Computed properties of KInRuH6 (P312)

The starting structure is a calculated one from the Alexandria database (agm005096625).

How was it computed?
Structure relaxed by PBEsol in our DFT code. Relaxed separately: the hybrid HSE06 (our DFT code) and the machine-learned potential MACE-MPA-0.

Computing times, on virtual CPUs of a shared AMD EPYC server
Method | k-points | One run
PBEsol (our DFT code) | 7×7×5 | 24 s on 1 CPU
r2SCAN (our DFT code) | 7×7×5 | 15 s on 1 CPU
mTASK (VASP) | 7×7×5 | not given
DD-RSH-CAM (VASP) | 4×4×3 | not given
HSE06 (our DFT code) | 7×7×5 | 61 s on 2 CPUs
RPA@r2SCAN (VASP) | n/a | not given
MACE-MPA-0 | n/a | under 1 s on 1 CPU
PBEsol+DMFT (w2dynamics) | 10×10×6 | not given
One run is the wall time to compute the 9-atom cell from scratch, at fixed geometry with those k-points, plus any analysis of its bands, orbitals and charges, which differs between methods. One run of DD-RSH-CAM (VASP) leaves out the run for its permittivity. The RPA's time for a cell covers about twenty starts of its program, on the primitive cell and several k-meshes, which count as one run. DMFT's k-points and times are for primitive cells, which can have fewer atoms, and one run covers its bands and all the iterations of its loop.

Where are the atoms?
The crystal is trigonal (P312). Its primitive cell in extended XYZ format, in Å:
9
Lattice="4.6946 0 0 -2.3473 4.0656 0 0 0 6.0435" pbc="T T T"
H -0.439 1.517 1.938
H 1.253 2.927 1.938
H -0.814 3.687 1.938
H 0.814 3.687 4.106
H 0.439 1.517 4.106
H -1.253 2.927 4.106
K 0 0 0
Ru 0 2.71 3.022
In 2.347 1.355 3.022

K has 6 H at 2.50 Å; In has 6 H at 2.20 Å.

What is known of its stability?
At 0 K, PBEsol finds no imaginary vibration at the zone centre, though MACE-MPA-0 finds almost no stiffness against one strain. The RPA's numerical error is about 5 meV per atom in a crystal with a clear gap and 15 in one without, or at times three times that, so it doesn't resolve smaller differences. In RPA@r2SCAN (VASP), at the PBEsol geometry and so with some strain energy, this crystal's formation energy from the elements is −0.086 eV/atom.

What does the calculation predict?
Property | Method and value
Band gap (eV) | PBEsol gives 2.12, HSE06 gives 3.32
Formation energy (eV/atom) | PBEsol gives −0.168, HSE06 gives −0.208, MACE-MPA-0 gives −0.180
Volume per atom (Å³) | PBEsol gives 12.82, HSE06 gives 12.94, MACE-MPA-0 gives 13.02
Bulk modulus (GPa) | PBEsol gives 40, HSE06 gives 42
Harmonic-mean electron mass (m_e) | PBEsol gives 0.828, HSE06 gives 0.793
Shear modulus (GPa) | PBEsol gives 11, HSE06 gives 17

In PBEsol the conduction edge is mainly In p and Ru d. Dynamical mean-field theory (PBEsol+DMFT in w2dynamics; U = 4.7 eV and J = 0.62 eV on Ru d) describes the paramagnet at 600 K. Such results depend on U and J, and a gap is typically 0.6 eV off. The paramagnet is an insulator, whose states are 74% Ru d just below the gap and 23% just above. It has a gap of about 2.2 eV and no large unscreened d moment.